Bi5SbSe3Te6 (Cm)

The starting structure is that of Bi2Te3 (R-3m), with 1/3 of the Te replaced by Se and 1/6 of the Bi replaced by Sb in one ordered arrangement.

How was it computed?
r2SCAN+D3(BJ): meta-GGA DFT (our DFT code), gave the structure
HSE06+D3(BJ): hybrid DFT (our DFT code), at the r2SCAN+D3(BJ) geometry
rVV10: plane-wave DFT (our DFT code), relaxed for itself

Computing times, on virtual CPUs of a shared AMD EPYC server
Method | k-points | One run
r2SCAN+D3(BJ) (our DFT code) | 5×5×2 | 2 min on 2 CPUs
r2SCAN+D3(BJ) (VASP) | 5×5×2 | not given
rVV10 (our DFT code) | 5×5×2 | 78 s on 2 CPUs
r2SCAN+D4 (VASP) | 5×5×2 | not given
SCAN+rVV10 (VASP) | 5×5×2 | not given
HSE06+D3(BJ) (our DFT code) | 4×4×2 | 1.7 min on 6 CPUs
HSE12 (our DFT code) | 4×4×2 | 1.9 min on 6 CPUs
One run is the wall time to compute the 15-atom cell from scratch, at fixed geometry with those k-points, plus any analysis of its bands, orbitals and charges, which differs between methods. Semilocal runs correct the energies, forces and stresses of HSE06+D3(BJ) (our DFT code) and HSE12 (our DFT code) for a coarse k-mesh, and a single run's time leaves them out.

Spin-orbit coupling is left out of the properties listed below, though the crystal holds Bi, Sb and Te. The HSE06+D3(BJ) k-mesh is coarse, which can put its gap about 0.05 eV off.

What does the calculation predict?
Property | r2SCAN+D3(BJ) | HSE06+D3(BJ) | rVV10
Band gap (eV) | 0.53 | 0.67 | 0.09
Formation energy (eV/atom) | −0.300 | n/a | −0.257
Volume per atom (Å³) | 32.94 | n/a | 33.99
Bulk modulus (GPa) | n/a | n/a | 33

In r2SCAN+D3(BJ) the gap is direct; the valence edge is mainly Te p. The machine-learned potential PET-OMAD-S+D3(BJ) disagrees on the volume per atom, giving 29.65 Å³.

What is known of its stability?
At 0 K, the machine-learned potential PET-OMAD-S+D3(BJ) finds no imaginary vibration in a supercell of 60 atoms.

Where are the atoms?
The crystal is monoclinic (Cm). Its primitive cell in extended XYZ format, in Å:
15
Lattice="0 -4.286 0 -11.143 2.143 0.0226 4.9721 0 -10.3554" pbc="T T T"
Se -6.167 -2.143 -10.313
Se 1.3 -2.143 -3.405
Se -7.431 0 0
Sb -4.956 0 -8.469
Te -7.29 0 -6.672
Te -6.32 -2.143 -3.717
Te 0.031 0 -6.685
Te -3.714 -2.143 -0.029
Te -3.806 -2.143 -6.75
Te -2.434 0 -3.661
Bi -1.12 -2.143 -1.922
Bi -1.257 -2.143 -8.435
Bi -5.023 0 -2.02
Bi -8.707 -2.143 -1.819
Bi 2.552 0 -8.409